Relaxed structures: TaCo2Al

A uniaxial stress strained TaCo2Al along [110]. Positive strain is tensile. The atoms and the rest of the lattice relaxed, so that the only stress is the imposed one.

TaCo2Al (Fm-3m), spin-polarized, relaxed in mBEEF (VASP):
{"group": "Fm-3m", "cell": {"a": 5.886}, "sites": [["Al", "4b", 0, 0, 0.5], ["Co", "8c", 0.25, 0.25, 0.25], ["Ta", "4a", 0, 0, 0]]}

TaCo2Al (Fm-3m), -0.75% uniaxial strain along [110], spin-polarized, relaxed in r2SCAN (our DFT code):
{"group": "Immm", "cell": {"a": 4.155, "b": 4.189, "c": 5.941}, "sites": [["Al", "2c", 0, 0, 0.5], ["Co", "4j", 0, 0.5, 0.2496], ["Ta", "2a", 0, 0, 0]]}

TaCo2Al (Fm-3m), -0.75% uniaxial strain along [110], spin-polarized, relaxed in PBEsol (our DFT code):
{"group": "Immm", "cell": {"a": 4.133, "b": 4.167, "c": 5.91}, "sites": [["Al", "2c", 0, 0, 0.5], ["Co", "4j", 0, 0.5, 0.2496], ["Ta", "2a", 0, 0, 0]]}

TaCo2Al (Fm-3m), -0.75% uniaxial strain along [110], spin-polarized, relaxed in mBEEF (VASP):
{"group": "Immm", "cell": {"a": 4.131, "b": 4.164, "c": 5.905}, "sites": [["Al", "2c", 0, 0, 0.5], ["Co", "4j", 0, 0.5, 0.2497], ["Ta", "2a", 0, 0, 0]]}

TaCo2Al (Fm-3m), -0.75% uniaxial strain along [110], spin-polarized, relaxed in HSE06 (our DFT code):
{"group": "Immm", "cell": {"a": 4.168, "b": 4.202, "c": 5.956}, "sites": [["Al", "2c", 0, 0, 0.5], ["Co", "4j", 0, 0.5, 0.2496], ["Ta", "2a", 0, 0, 0]]}

TaCo2Al (Fm-3m), -1.5% uniaxial strain along [110], spin-polarized, relaxed in r2SCAN (our DFT code):
{"group": "Immm", "cell": {"a": 4.124, "b": 4.192, "c": 5.962}, "sites": [["Al", "2c", 0, 0, 0.5], ["Co", "4j", 0, 0.5, 0.2493], ["Ta", "2a", 0, 0, 0]]}

TaCo2Al (Fm-3m), -1.5% uniaxial strain along [110], spin-polarized, relaxed in PBEsol (our DFT code):
{"group": "Immm", "cell": {"a": 4.102, "b": 4.169, "c": 5.934}, "sites": [["Al", "2c", 0, 0, 0.5], ["Co", "4j", 0, 0.5, 0.2493], ["Ta", "2a", 0, 0, 0]]}

TaCo2Al (Fm-3m), -1.5% uniaxial strain along [110], spin-polarized, relaxed in mBEEF (VASP):
{"group": "Immm", "cell": {"a": 4.1, "b": 4.167, "c": 5.926}, "sites": [["Al", "2c", 0, 0, 0.5], ["Co", "4j", 0, 0.5, 0.2493], ["Ta", "2a", 0, 0, 0]]}

TaCo2Al (Fm-3m), -1.5% uniaxial strain along [110], spin-polarized, relaxed in HSE06 (our DFT code):
{"group": "Immm", "cell": {"a": 4.137, "b": 4.203, "c": 5.975}, "sites": [["Al", "2c", 0, 0, 0.5], ["Co", "4j", 0, 0.5, 0.2493], ["Ta", "2a", 0, 0, 0]]}

TaCo2Al (Fm-3m), -2.25% uniaxial strain along [110], spin-polarized, relaxed in r2SCAN (our DFT code):
{"group": "Immm", "cell": {"a": 4.093, "b": 4.194, "c": 5.984}, "sites": [["Al", "2c", 0, 0, 0.5], ["Co", "4j", 0, 0.5, 0.2489], ["Ta", "2a", 0, 0, 0]]}

TaCo2Al (Fm-3m), -2.25% uniaxial strain along [110], spin-polarized, relaxed in PBEsol (our DFT code):
{"group": "Immm", "cell": {"a": 4.07, "b": 4.169, "c": 5.961}, "sites": [["Al", "2c", 0, 0, 0.5], ["Co", "4j", 0, 0.5, 0.2488], ["Ta", "2a", 0, 0, 0]]}

TaCo2Al (Fm-3m), -2.25% uniaxial strain along [110], spin-polarized, relaxed in mBEEF (VASP):
{"group": "Immm", "cell": {"a": 4.068, "b": 4.169, "c": 5.948}, "sites": [["Al", "2c", 0, 0, 0.5], ["Co", "4j", 0, 0.5, 0.2489], ["Ta", "2a", 0, 0, 0]]}

TaCo2Al (Fm-3m), -2.25% uniaxial strain along [110], spin-polarized, relaxed in HSE06 (our DFT code):
{"group": "Immm", "cell": {"a": 4.105, "b": 4.205, "c": 5.995}, "sites": [["Al", "2c", 0, 0, 0.5], ["Co", "4j", 0, 0.5, 0.2489], ["Ta", "2a", 0, 0, 0]]}

TaCo2Al (Fm-3m), -2.25% uniaxial strain along [110], other dimensions held, spin-polarized, relaxed in r2SCAN (our DFT code):
{"group": "Immm", "cell": {"a": 4.093, "b": 4.187, "c": 5.921}, "sites": [["Al", "2c", 0, 0, 0.5], ["Co", "4j", 0, 0.5, 0.249], ["Ta", "2a", 0, 0, 0]]}

TaCo2Al (Fm-3m), -2.25% uniaxial strain along [110], other dimensions held, spin-polarized, relaxed in PBEsol (our DFT code):
{"group": "Immm", "cell": {"a": 4.07, "b": 4.164, "c": 5.889}, "sites": [["Al", "2c", 0, 0, 0.5], ["Co", "4j", 0, 0.5, 0.2489], ["Ta", "2a", 0, 0, 0]]}

TaCo2Al (Fm-3m), -2.25% uniaxial strain along [110], other dimensions held, spin-polarized, relaxed in mBEEF (VASP):
{"group": "Immm", "cell": {"a": 4.068, "b": 4.162, "c": 5.886}, "sites": [["Al", "2c", 0, 0, 0.5], ["Co", "4j", 0, 0.5, 0.249], ["Ta", "2a", 0, 0, 0]]}

TaCo2Al (Fm-3m), -2.25% uniaxial strain along [110], other dimensions held, spin-polarized, relaxed in HSE06 (our DFT code):
{"group": "Immm", "cell": {"a": 4.105, "b": 4.2, "c": 5.939}, "sites": [["Al", "2c", 0, 0, 0.5], ["Co", "4j", 0, 0.5, 0.2489], ["Ta", "2a", 0, 0, 0]]}
